Relaxed structures: Sn2SeO3

In Sn2SeO3, one Se atom in 4 was replaced by P or As. All runs used one cell of 24 atoms, in which the atoms and the lattice relaxed.

Sn2SeO3 (R-3m), relaxed in LDA (CP2K):
{"group": "R-3m", "cell": {"a": 6.776, "c": 14.883}, "sites": [["O", "18h", 0.0653, 0.5327, 0.258], ["Se", "6c", 0, 0, 0.215], ["Sn", "3b", 0, 0, 0.5], ["Sn", "9e", 0, 0.5, 0]]}

P substituting for Se in Sn2SeO3 (R-3m), 1 in 4, spin-polarized, relaxed in r2SCAN (VASP):
{"group": "R3m", "cell": {"a": 6.895, "c": 30.069}, "sites": [["O", "9b", 0.069, 0.5345, 0.8085], ["O", "9b", 0.0696, 0.5348, 0.3081], ["O", "9b", 0.2006, 0.4012, 0.9004], ["O", "9b", 0.2006, 0.4012, 0.4004], ["P", "3a", 0, 0, 0.824], ["Se", "3a", 0, 0, 0.0461], ["Se", "3a", 0, 0, 0.3295], ["Se", "3a", 0, 0, 0.5455], ["Sn", "3a", 0, 0, 0.1876], ["Sn", "3a", 0, 0, 0.688], ["Sn", "9b", 0.167, 0.334, 0.2709], ["Sn", "9b", 0.1675, 0.335, 0.7716]]}

P substituting for Se in Sn2SeO3 (R-3m), 1 in 4, spin-polarized, relaxed in PBEsol (VASP):
{"group": "R3m", "cell": {"a": 6.88, "c": 30.031}, "sites": [["O", "9b", 0.0655, 0.5328, 0.8089], ["O", "9b", 0.0664, 0.5332, 0.3084], ["O", "9b", 0.1988, 0.3975, 0.3999], ["O", "9b", 0.199, 0.3979, 0.9001], ["P", "3a", 0, 0, 0.8244], ["Se", "3a", 0, 0, 0.0459], ["Se", "3a", 0, 0, 0.3298], ["Se", "3a", 0, 0, 0.5451], ["Sn", "3a", 0, 0, 0.1876], ["Sn", "3a", 0, 0, 0.688], ["Sn", "9b", 0.1671, 0.3343, 0.2709], ["Sn", "9b", 0.1674, 0.3347, 0.7716]]}

P substituting for Se in Sn2SeO3 (R-3m), 1 in 4, spin-polarized, relaxed in LDA (CP2K):
{"group": "R3m", "cell": {"a": 6.814, "c": 29.575}, "sites": [["O", "9b", 0.0659, 0.5329, 0.8091], ["O", "9b", 0.0666, 0.5333, 0.3086], ["O", "9b", 0.199, 0.3979, 0.3996], ["O", "9b", 0.1992, 0.3984, 0.8999], ["P", "3a", 0, 0, 0.8248], ["Se", "3a", 0, 0, 0.0455], ["Se", "3a", 0, 0, 0.3303], ["Se", "3a", 0, 0, 0.5446], ["Sn", "3a", 0, 0, 0.1876], ["Sn", "3a", 0, 0, 0.688], ["Sn", "9b", 0.1672, 0.3344, 0.2709], ["Sn", "9b", 0.1673, 0.3347, 0.7717]]}

As substituting for Se in Sn2SeO3 (R-3m), 1 in 4, spin-polarized, relaxed in r2SCAN (VASP):
{"group": "R3m", "cell": {"a": 6.92, "c": 30.025}, "sites": [["As", "3a", 0, 0, 0.8277], ["O", "9b", 0.0698, 0.5349, 0.8083], ["O", "9b", 0.0704, 0.5352, 0.3079], ["O", "9b", 0.201, 0.402, 0.4002], ["O", "9b", 0.201, 0.4021, 0.9004], ["Se", "3a", 0, 0, 0.0457], ["Se", "3a", 0, 0, 0.3294], ["Se", "3a", 0, 0, 0.5453], ["Sn", "3a", 0, 0, 0.1874], ["Sn", "3a", 0, 0, 0.6879], ["Sn", "9b", 0.1671, 0.3341, 0.2708], ["Sn", "9b", 0.168, 0.3359, 0.7713]]}

As substituting for Se in Sn2SeO3 (R-3m), 1 in 4, spin-polarized, relaxed in PBEsol (VASP):
{"group": "R3m", "cell": {"a": 6.886, "c": 30.08}, "sites": [["As", "3a", 0, 0, 0.8301], ["O", "9b", 0.0654, 0.5327, 0.8087], ["O", "9b", 0.0664, 0.5332, 0.308], ["O", "9b", 0.199, 0.3981, 0.3995], ["O", "9b", 0.1992, 0.3984, 0.8999], ["Se", "3a", 0, 0, 0.046], ["Se", "3a", 0, 0, 0.3295], ["Se", "3a", 0, 0, 0.5449], ["Sn", "3a", 0, 0, 0.1872], ["Sn", "3a", 0, 0, 0.6877], ["Sn", "9b", 0.1668, 0.3336, 0.7714], ["Sn", "9b", 0.1672, 0.3344, 0.2707]]}

As substituting for Se in Sn2SeO3 (R-3m), 1 in 4, spin-polarized, relaxed in LDA (CP2K):
{"group": "R3m", "cell": {"a": 6.828, "c": 29.579}, "sites": [["As", "3a", 0, 0, 0.8296], ["O", "9b", 0.0662, 0.5331, 0.8089], ["O", "9b", 0.067, 0.5335, 0.3083], ["O", "9b", 0.1993, 0.3987, 0.3994], ["O", "9b", 0.1995, 0.399, 0.8997], ["Se", "3a", 0, 0, 0.0453], ["Se", "3a", 0, 0, 0.3301], ["Se", "3a", 0, 0, 0.5444], ["Sn", "3a", 0, 0, 0.1872], ["Sn", "3a", 0, 0, 0.6878], ["Sn", "9b", 0.1672, 0.3344, 0.7715], ["Sn", "9b", 0.1673, 0.3346, 0.2707]]}
